Relaxed structures: CaGe2O5

In CaGe2O5, one Ca atom in 4 was replaced by Na, Ag or Bi. All runs used one cell of 32 atoms, in which the atoms and the lattice relaxed.

Na substituting for Ca in CaGe2O5 (Pbam), 1 in 4, spin-polarized, relaxed in r2SCAN:
32
Lattice="0 0 5.7214 7.3528 0.0095 0 0.0107 8.2644 0" pbc="T T T"
O 1.122 0.494 0
Ca 4.603 1.366 0
Na 1.124 2.794 0
O 4.848 3.673 0
O 2.561 4.615 0
Ca 6.389 5.474 0
Ca 2.693 6.894 0
O 6.21 7.814 0
Ge 3.68 4.13 1.406
Ge 0.019 8.26 1.404
O 2.957 2.413 1.493
O 4.474 5.852 1.483
O 0.799 6.547 1.488
O 6.459 1.697 1.563
O 0.01 4.12 1.669
O 3.664 8.249 1.674
O 1.126 0.629 2.861
Ge 2.872 1.22 2.861
Ge 6.541 3.002 2.861
O 4.839 3.596 2.861
O 2.539 4.738 2.861
Ge 0.831 5.329 2.861
Ge 4.488 7.056 2.861
O 6.218 7.664 2.861
O 3.664 8.249 4.048
O 0.01 4.12 4.053
O 6.459 1.697 4.159
O 2.957 2.413 4.228
O 4.474 5.852 4.238
O 0.799 6.547 4.233
Ge 3.68 4.13 4.315
Ge 0.019 8.26 4.317

Na substituting for Ca in CaGe2O5 (Pbam), 1 in 4, spin-polarized, relaxed in PBEsol:
32
Lattice="0 0 5.7463 7.3658 0.0046 0 0.0052 8.2503 0" pbc="T T T"
O 1.143 0.478 0
Ca 4.649 1.364 0
Na 1.078 2.776 0
O 4.857 3.673 0
O 2.551 4.61 0
Ca 6.411 5.461 0
Ca 2.676 6.891 0
O 6.206 7.783 0
Ge 7.364 0.019 1.406
Ge 3.684 4.121 1.411
O 6.477 1.694 1.525
O 2.966 2.397 1.484
O 4.48 5.843 1.478
O 0.802 6.54 1.484
O 7.361 4.124 1.677
O 3.669 8.232 1.674
O 1.124 0.65 2.873
Ge 2.878 1.211 2.873
Ge 6.557 2.947 2.873
O 4.842 3.576 2.873
O 2.542 4.731 2.873
Ge 0.815 5.327 2.873
Ge 4.497 7.042 2.873
O 6.233 7.627 2.873
O 7.361 4.124 4.07
O 3.669 8.232 4.072
O 6.477 1.694 4.221
Ge 7.364 0.019 4.34
O 2.966 2.397 4.262
Ge 3.684 4.121 4.335
O 4.48 5.843 4.269
O 0.802 6.54 4.262

Ag substituting for Ca in CaGe2O5 (Pbam), 1 in 4, spin-polarized, relaxed in r2SCAN:
32
Lattice="0 0 5.7419 7.3581 0.0103 0 0.0118 8.224 0" pbc="T T T"
O 1.106 0.529 0
Ca 4.678 1.362 0
Ag 1.198 2.823 0
O 4.831 3.672 0
O 2.531 4.582 0
Ca 6.417 5.435 0
Ca 2.668 6.892 0
O 6.213 7.744 0
Ge 7.321 0.034 1.414
Ge 3.716 4.126 1.429
O 6.459 1.67 1.523
O 2.957 2.413 1.506
O 4.465 5.827 1.482
O 0.801 6.535 1.494
O 0.028 4.076 1.689
O 3.659 8.215 1.68
O 1.115 0.655 2.871
Ge 2.856 1.187 2.871
Ge 6.561 2.88 2.871
O 4.858 3.56 2.871
O 2.548 4.719 2.871
Ge 0.826 5.313 2.871
Ge 4.486 7.026 2.871
O 6.214 7.58 2.871
O 0.028 4.076 4.053
O 3.659 8.215 4.062
O 6.459 1.67 4.219
O 2.957 2.413 4.236
O 0.801 6.535 4.247
Ge 7.321 0.034 4.328
Ge 3.716 4.126 4.313
O 4.465 5.827 4.26

Ag substituting for Ca in CaGe2O5 (Pbam), 1 in 4, spin-polarized, relaxed in PBEsol:
32
Lattice="0 0 5.755 7.3726 0.0127 0 0.0144 8.2172 0" pbc="T T T"
O 1.111 0.544 0
Ca 4.683 1.361 0
Ag 1.216 2.817 0
O 4.854 3.665 0
O 2.532 4.587 0
Ca 6.439 5.427 0
Ca 2.674 6.888 0
O 6.219 7.732 0
Ge 7.33 0.038 1.416
Ge 3.728 4.127 1.43
O 6.446 1.668 1.518
O 2.962 2.408 1.495
O 4.488 5.829 1.468
O 0.814 6.529 1.483
O 0.036 4.067 1.685
O 3.663 8.206 1.677
O 1.102 0.68 2.878
Ge 2.86 1.189 2.878
Ge 6.579 2.873 2.878
O 4.866 3.555 2.878
O 2.566 4.734 2.878
Ge 0.829 5.312 2.878
Ge 4.494 7.016 2.878
O 6.237 7.554 2.878
O 0.036 4.067 4.07
O 3.663 8.206 4.078
O 6.446 1.668 4.237
Ge 7.33 0.038 4.339
O 2.962 2.408 4.26
Ge 3.728 4.127 4.325
O 4.488 5.829 4.287
O 0.814 6.529 4.272

Bi substituting for Ca in CaGe2O5 (Pbam), 1 in 4, relaxed in r2SCAN:
32
Lattice="0 0 5.7725 7.4055 0.0045 0 0.0051 8.4074 0" pbc="T T T"
O 1.168 0.44 0
Ca 4.73 1.4 0
Bi 1.05 2.799 0
O 4.862 3.748 0
O 2.552 4.677 0
Ca 6.376 5.63 0
Ca 2.709 7.013 0
O 6.259 7.954 0
Ge 3.73 4.23 1.433
Ge 7.403 8.382 1.435
O 6.636 1.741 1.507
O 2.913 2.465 1.501
O 4.48 5.961 1.503
O 0.781 6.657 1.495
O 3.707 0.007 1.682
O 7.387 4.227 1.697
O 1.157 0.585 2.886
Ge 2.886 1.191 2.886
Ge 6.581 2.983 2.886
O 4.853 3.589 2.886
O 2.54 4.8 2.886
Ge 0.825 5.449 2.886
Ge 4.514 7.193 2.886
O 6.245 7.81 2.886
O 3.707 0.007 4.09
O 7.387 4.227 4.076
O 6.636 1.741 4.266
O 2.913 2.465 4.272
Ge 3.73 4.23 4.339
O 4.48 5.961 4.27
O 0.781 6.657 4.278
Ge 7.403 8.382 4.337

Bi substituting for Ca in CaGe2O5 (Pbam), 1 in 4, relaxed in PBEsol:
32
Lattice="0 0 5.7812 7.4151 0.0037 0 0.0042 8.4124 0" pbc="T T T"
O 1.182 0.44 0
Ca 4.735 1.401 0
Bi 1.041 2.799 0
O 4.877 3.745 0
O 2.546 4.685 0
Ca 6.381 5.635 0
Ca 2.714 7.016 0
O 6.257 7.955 0
Ge 3.732 4.23 1.432
Ge 7.413 8.386 1.435
O 6.642 1.748 1.493
O 2.914 2.46 1.49
O 4.49 5.967 1.49
O 0.788 6.657 1.482
O 3.713 0.007 1.677
O 7.393 4.232 1.692
O 1.152 0.597 2.891
Ge 2.892 1.194 2.891
Ge 6.591 2.984 2.891
O 4.851 3.577 2.891
O 2.549 4.809 2.891
Ge 0.826 5.458 2.891
Ge 4.518 7.193 2.891
O 6.259 7.806 2.891
O 3.713 0.007 4.104
O 7.393 4.232 4.089
O 6.642 1.748 4.288
O 2.914 2.46 4.291
Ge 3.732 4.23 4.349
O 4.49 5.967 4.291
O 0.788 6.657 4.299
Ge 7.413 8.386 4.347
